Relaxed structures: Nb2GaC

In Nb2GaC, every Nb atom was replaced by Mo or Ta. Each began in the structure of Nb2GaC, and the atoms and the lattice relaxed within its symmetry.

Mo2GaC (P63/mmc), relaxed in PBE (GPAW):
{"group": "P6_3/mmc", "cell": {"a": 3.062, "c": 13.197}, "sites": [["C", "2a", 0, 0, 0], ["Ga", "2d", "1/3", "2/3", 0.75], ["Mo", "4f", "1/3", "2/3", 0.0883]]}

Ta2GaC (P63/mmc), relaxed in PBE (GPAW) (doubtful):
{"group": "P6_3/mmc", "cell": {"a": 3.123, "c": 13.669}, "sites": [["C", "2a", 0, 0, 0], ["Ga", "2d", "1/3", "2/3", 0.75], ["Ta", "4f", "1/3", "2/3", 0.0903]]}

Mo2GaC (P63/mmc), held on the lattice of Nb2GaC, relaxed in PBE (GPAW):
{"group": "P6_3/mmc", "cell": {"a": 3.144, "c": 13.591}, "sites": [["C", "2a", 0, 0, 0], ["Ga", "2d", "1/3", "2/3", 0.75], ["Mo", "4f", "1/3", "2/3", 0.0844]]}
